Trigonal Ca2Rh3In from first principles

Ca2Rh3In was derived from Ca2Rh3Zn (R-3m) by replacing Zn by In.

How was it computed?
We optimised the atoms and lattice with plane-wave r2SCAN in our DFT code, keeping the symmetry. We then ran PBEsol+SOC (VASP) on the result. For comparison we relaxed it with the hybrid HSE06 (our DFT code) and PBEsol (our DFT code).

Computing times, on virtual CPUs of a shared AMD EPYC server
Method | k-points | One run
r2SCAN (our DFT code) | 9×9×9 | 49 s on 1 CPU
r2SCAN (GPAW) | 9×9×9 | not given
PBEsol (our DFT code) | 9×9×9 | 34 s on 1 CPU
PBEsol+SOC (VASP) | 9×9×9 | not given
MS-B86bl (VASP) | 9×9×9 | not given
r2SCAN+D3(BJ) (our DFT code) | 9×9×9 | 29 s on 1 CPU
HSE06 (our DFT code) | 7×7×7 | 33 s on 6 CPUs
PBEsol+DMFT (w2dynamics) | 8×8×8 | not given
One run is the wall time to compute the 6-atom cell from scratch, at fixed geometry with those k-points, plus any analysis of its bands, orbitals and charges, which differs between methods. DMFT's k-points and times are for primitive cells, which can have fewer atoms, and one run covers its bands and all the iterations of its loop.

HSE06 tends to make a metal's bands too wide and its moments too large, so a GGA is often nearer to measurement. The density of states is a broadened average over interpolated bands, and can be 20% or more from the value at the Fermi level itself.

Where are the atoms?
Trigonal, R-3m (No. 166, hexagonal axes), with a = 5.566 Å, c = 12.830 Å
Ca 6c (0, 0, 0.3758)
In 3a (0, 0, 0)
Rh 9d (0, 1/2, 1/2)

What does the calculation predict?
Formation energy (eV/atom): r2SCAN gives −0.522, HSE06 gives −0.557, PBEsol gives −0.446
Volume per atom (Å³): r2SCAN gives 19.12, HSE06 gives 19.15, PBEsol gives 18.71
Bulk modulus (GPa): HSE06 gives 107, PBEsol gives 114
Density of states at E_F (states/eV per atom): r2SCAN gives 0.58, HSE06 gives 0.39, PBEsol gives 0.68, PBEsol+SOC gives 0.71
Shear modulus (GPa): HSE06 gives 44, PBEsol gives 46
Debye temperature from elasticity (K): HSE06 gives 306, PBEsol gives 313
Highest phonon at Γ (cm⁻¹): r2SCAN gives 258, HSE06 gives 259, PBEsol gives 266

It has no band gap in r2SCAN, and the states at the Fermi level are mainly Rh d. It has none in HSE06 either. Dynamical mean-field theory (PBEsol+DMFT in w2dynamics; U = 4.5 eV and J = 0.67 eV on Rh d) describes the paramagnet at 600 K. Such results depend on U and J. The paramagnet is a Fermi liquid. It has a mass enhancement of 1.2 and no large unscreened d moment.

What is known of its stability?
At 0 K, r2SCAN finds no imaginary vibration at the zone centre.